Relaxed structures: GaAl5As3Sb3

In GaAl5As3Sb3, one Sb atom in 6 (site 3 of 3) was replaced by P or Te. All runs used one cell of 24 atoms, in which the atoms and the lattice relaxed.

GaAl5As3Sb3 (Pmm2), relaxed in HSE06 (VASP):
{"group": "Pmm2", "cell": {"a": 4.187, "b": 4.188, "c": 17.709}, "sites": [["Al", "1a", 0, 0, 0.0069], ["Al", "1a", 0, 0, 0.3141], ["Al", "1a", 0, 0, 0.6726], ["Al", "1d", 0.5, 0.5, 0.1601], ["Al", "1d", 0.5, 0.5, 0.8529], ["As", "1b", 0, 0.5, 0.237], ["As", "1b", 0, 0.5, 0.9301], ["As", "1c", 0.5, 0, 0.0835], ["Ga", "1d", 0.5, 0.5, 0.4932], ["Sb", "1b", 0, 0.5, 0.5824], ["Sb", "1c", 0.5, 0, 0.4043], ["Sb", "1c", 0.5, 0, 0.7627]]}

P substituting for Sb (site 3 of 3) in GaAl5As3Sb3 (Pmm2), 1 in 6, relaxed in r2SCAN (VASP):
24
Lattice="-4.1516 4.1484 0 4.1516 4.1484 0 0 -4.1484 -17.536" pbc="T T T"
As -2.076 0 -16.318
As 2.076 0 -16.318
Al -2.104 2.074 -14.939
Al 2.104 2.074 -14.939
Sb 0 2.074 -13.371
Sb 0 -2.074 -13.273
Al 0 0.053 -11.707
Al 0 4.096 -11.707
Sb -2.076 0 -10.093
Sb 2.076 0 -10.093
Ga -2.225 2.074 -8.5
Ga 2.225 2.074 -8.5
Sb 0 2.074 -7.089
P 0 6.223 -7.059
Al 0 -0.131 -5.645
Al 0 4.279 -5.645
As -2.076 4.148 -4.27
As 2.076 4.148 -4.27
Al -2.041 2.074 -2.897
Al 2.041 2.074 -2.897
As 0 6.223 -1.558
As 0 2.074 -1.494
Al 0 -0.019 -0.156
Al 0 4.167 -0.156

P substituting for Sb (site 3 of 3) in GaAl5As3Sb3 (Pmm2), 1 in 6, relaxed in PBEsol (VASP):
24
Lattice="-4.1486 4.1458 0 4.1486 4.1458 0 0 -4.1458 -17.5079" pbc="T T T"
As -2.074 0 -16.289
As 2.074 0 -16.289
Al -2.112 2.073 -14.91
Al 2.112 2.073 -14.91
Sb 0 2.073 -13.357
Sb 0 -2.073 -13.234
Al 0 0.062 -11.684
Al 0 4.084 -11.684
Sb -2.074 0 -10.071
Sb 2.074 0 -10.071
Ga -2.226 2.073 -8.486
Ga 2.226 2.073 -8.486
Sb 0 2.073 -7.084
P 0 6.219 -7.057
Al 0 -0.134 -5.642
Al 0 4.28 -5.642
As -2.074 4.146 -4.269
As 2.074 4.146 -4.269
Al -2.035 2.073 -2.896
Al 2.035 2.073 -2.896
As 0 6.219 -1.565
As 0 2.073 -1.485
Al 0 -0.024 -0.155
Al 0 4.17 -0.155

P substituting for Sb (site 3 of 3) in GaAl5As3Sb3 (Pmm2), 1 in 6, relaxed in HSE06 (VASP):
24
Lattice="-4.1429 4.1404 0 4.1429 4.1404 0 0 -4.1404 -17.5196" pbc="T T T"
As -2.071 0 -16.296
As 2.071 0 -16.296
Al -2.1 2.07 -14.917
Al 2.1 2.07 -14.917
Sb 0 2.07 -13.356
Sb 0 -2.07 -13.259
Al 0 0.052 -11.7
Al 0 4.088 -11.7
Sb -2.071 0 -10.092
Sb 2.071 0 -10.092
Ga -2.218 2.07 -8.498
Ga 2.218 2.07 -8.498
Sb 0 2.07 -7.084
P 0 6.211 -7.057
Al 0 -0.129 -5.642
Al 0 4.269 -5.642
As -2.071 4.14 -4.267
As 2.071 4.14 -4.267
Al -2.036 2.07 -2.894
Al 2.036 2.07 -2.894
As 0 6.211 -1.555
As 0 2.07 -1.489
Al 0 -0.019 -0.151
Al 0 4.16 -0.151

Te substituting for Sb (site 3 of 3) in GaAl5As3Sb3 (Pmm2), 1 in 6, relaxed in r2SCAN (VASP):
24
Lattice="-4.1902 4.1853 0 4.1902 4.1853 0 0 -4.1853 -17.856" pbc="T T T"
As -2.095 0 -16.622
As 2.095 0 -16.622
Al -2.091 2.093 -15.262
Al 2.091 2.093 -15.262
Sb 0 -2.093 -13.654
Sb 0 2.093 -13.637
Al 0 -0.007 -12.047
Al 0 4.192 -12.047
Sb -2.095 0 -10.441
Sb 2.095 0 -10.441
Ga -2.012 2.093 -8.872
Ga 2.012 2.093 -8.872
Sb 0 2.093 -7.172
Te 0 6.278 -7.167
Al 0 0.029 -5.524
Al 0 4.156 -5.524
As -2.095 4.185 -4.202
As 2.095 4.185 -4.202
Al -2.092 2.093 -2.824
Al 2.092 2.093 -2.824
As 0 2.093 -1.48
As 0 6.278 -1.482
Al 0 0.001 -0.118
Al 0 4.184 -0.118

Te substituting for Sb (site 3 of 3) in GaAl5As3Sb3 (Pmm2), 1 in 6, relaxed in PBEsol (VASP):
24
Lattice="-4.1971 4.1836 0 4.1971 4.1836 0 0 -4.1836 -17.7625" pbc="T T T"
As -2.099 0 -16.536
As 2.099 0 -16.536
Al -2.095 2.092 -15.179
Al 2.095 2.092 -15.179
Sb 0 -2.092 -13.579
Sb 0 2.092 -13.564
Al 0 -0.005 -11.977
Al 0 4.189 -11.977
Sb -2.099 0 -10.371
Sb 2.099 0 -10.371
Ga -2.014 2.092 -8.815
Ga 2.014 2.092 -8.815
Te 0 6.275 -7.161
Sb 0 2.092 -7.141
Al 0 0.024 -5.497
Al 0 4.16 -5.497
As -2.099 4.184 -4.186
As 2.099 4.184 -4.186
Al -2.093 2.092 -2.813
Al 2.093 2.092 -2.813
As 0 2.092 -1.474
As 0 6.275 -1.482
Al 0 0 -0.12
Al 0 4.184 -0.12

Te substituting for Sb (site 3 of 3) in GaAl5As3Sb3 (Pmm2), 1 in 6, relaxed in HSE06 (VASP):
24
Lattice="-4.1871 4.175 0 4.1871 4.175 0 0 -4.175 -17.8159" pbc="T T T"
As -2.094 0 -16.584
As 2.094 0 -16.584
Al -2.087 2.088 -15.223
Al 2.087 2.088 -15.223
Sb 0 -2.088 -13.624
Sb 0 2.088 -13.602
Al 0 -0.009 -12.019
Al 0 4.184 -12.019
Sb -2.094 0 -10.42
Sb 2.094 0 -10.42
Ga -2.006 2.088 -8.85
Ga 2.006 2.088 -8.85
Sb 0 2.088 -7.151
Te 0 6.263 -7.158
Al 0 0.026 -5.508
Al 0 4.149 -5.508
As -2.094 4.175 -4.197
As 2.094 4.175 -4.197
Al -2.091 2.088 -2.821
Al 2.091 2.088 -2.821
As 0 2.088 -1.479
As 0 6.263 -1.482
Al 0 0 -0.118
Al 0 4.175 -0.118
